Mg4La4BiP3O2 (Amm2)

This crystal was built from Mg2La2Sb2N (I4/mmm) by replacing N by O, then replacing 25% of the Sb by Bi in an ordered pattern, then replacing Sb by P.

How was it computed?
We optimised the atoms and lattice with plane-wave r2SCAN, keeping the symmetry. For comparison we relaxed it with the hybrid HSE06 and PBEsol.

Computing times, on virtual CPUs of a shared AMD EPYC server
Method | k-points | One run
r2SCAN | 5×5×5 | 2.3 min on 1 CPU
PBEsol | 5×5×5 | 80 s on 1 CPU
r2SCAN+D3(BJ)-ATM | 5×5×5 | 86 s on 1 CPU
HSE06 | 5×5×5 | 2.7 min on 6 CPUs
One run is the wall time to compute the 14-atom cell from scratch, at fixed geometry with those k-points, plus any analysis of its bands, orbitals and charges, which differs between methods.

The formation energy's elemental references include orthorhombic P. HSE06 tends to make a metal's bands too wide and its moments too large, so a GGA is often nearer to measurement. The density of states is a broadened average over interpolated bands, and can be 20% or more from the value at the Fermi level itself.

Where are the atoms?
data_Mg4La4BiP3O2
_symmetry_space_group_name_H-M 'Amm2'
_symmetry_Int_Tables_number 38
_cell_length_a 6.056
_cell_length_b 6.055
_cell_length_c 15.806
_cell_angle_alpha 90
_cell_angle_beta 90
_cell_angle_gamma 90
loop_
_atom_site_label
_atom_site_fract_x
_atom_site_fract_y
_atom_site_fract_z
O1 0 0 0.9985
O2 0.5 0 0.496
Mg1 0.2567 0.2549 0.4969
Bi1 0 0 0.6254
P1 0.5 0 0.1247
P2 0.5 0 0.877
P3 0 0 0.3753
La1 0 0 0.8364
La2 0.5 0 0.3298
La3 0.5 0 0.6746
La4 0 0 0.1747

What does the calculation predict?
Property | Method and value
Formation energy (eV/atom) | r2SCAN gives −1.596, HSE06 gives −1.547, PBEsol gives −1.467
Volume per atom (Å³) | r2SCAN gives 20.70, HSE06 gives 20.51, PBEsol gives 20.17
Bulk modulus (GPa) | r2SCAN gives 82, PBEsol gives 83
Density of states within 0.4 eV of E_F (states/eV per atom) | r2SCAN gives 0.45, HSE06 gives 0.37, PBEsol gives 0.47

It has no band gap in r2SCAN, and the states at the Fermi level are mainly La d. It has none in HSE06 either.

What is known of its stability?
At 0 K, PBEsol finds no imaginary vibration at the zone centre, though the machine-learned potential MACE-MPA-0 finds it unstable, with imaginary vibration at the zone centre (down to 29i cm⁻¹).